Ba4SnSiTe8 (Pm)

Ba4SnSiTe8 was modelled from Ba2SiS4 (P21/m) by replacing 50% of the Si by Sn in an ordered pattern, then replacing S by Te.

How was it computed?
We optimised the atoms and lattice with plane-wave r2SCAN in our DFT code, keeping the symmetry. We then ran the hybrid HSE06 (VASP) on the result. For comparison we relaxed it with PBEsol (our DFT code).

Computing times, on virtual CPUs of a shared AMD EPYC server
Method | k-points | One run
r2SCAN (our DFT code) | 4×4×3 | 2.1 min on 2 CPUs
PBEsol (our DFT code) | 4×4×3 | 2.4 min on 1 CPU
r2SCAN+rVV10 (our DFT code) | 4×4×3 | 96 s on 2 CPUs
mTASK (VASP) | 4×4×3 | not given
HISS (our DFT code) | 2×2×2 | 1.9 min on 2 CPUs
HSE06 (VASP) | 2×2×2 | not given
One run is the wall time to compute the 14-atom cell from scratch, at fixed geometry with those k-points, plus any analysis of its bands, orbitals and charges, which differs between methods.

A machine-learned potential finds that this structure, once disturbed, distorts and gains at least 6 meV per atom. Spin-orbit coupling is left out of the properties listed below, though the crystal holds Te.

Where are the atoms?
The crystal is monoclinic (Pm). Its primitive cell in extended XYZ format, in Å:
14
Lattice="7.8136 0 0.1074 0 7.7824 0 -3.0972 0 9.0741" pbc="T T T"
Sn 5.455 1.946 1.869
Si -0.76 5.837 7.286
Te 3.359 1.946 3.637
Te 1.199 5.837 5.698
Te 1.87 1.946 8.261
Te 2.846 5.837 0.682
Te -2.263 3.888 6.75
Te -0.713 4.031 2.383
Te -0.713 7.643 2.383
Te -2.263 0.003 6.75
Ba 1.644 1.946 0.544
Ba 3.094 5.837 8.633
Ba 0.204 1.946 5.146
Ba 4.429 5.837 4.034

What is known of its stability?
At 0 K, r2SCAN finds it unstable, with imaginary vibration at the zone centre (down to 26i cm⁻¹).

What does the calculation predict?
Property | Method and value
Band gap (eV) | r2SCAN gives 1.08, HSE06 gives 1.45, PBEsol gives 0.51
Formation energy (eV/atom) | r2SCAN gives −1.282, PBEsol gives −1.054
Volume per atom (Å³) | r2SCAN gives 39.60, PBEsol gives 37.14
Harmonic-mean electron mass (m_e) | r2SCAN gives 0.588

In r2SCAN the gap is indirect; the valence edge is mainly Te p; the conduction edge is mainly Te p and Sn s.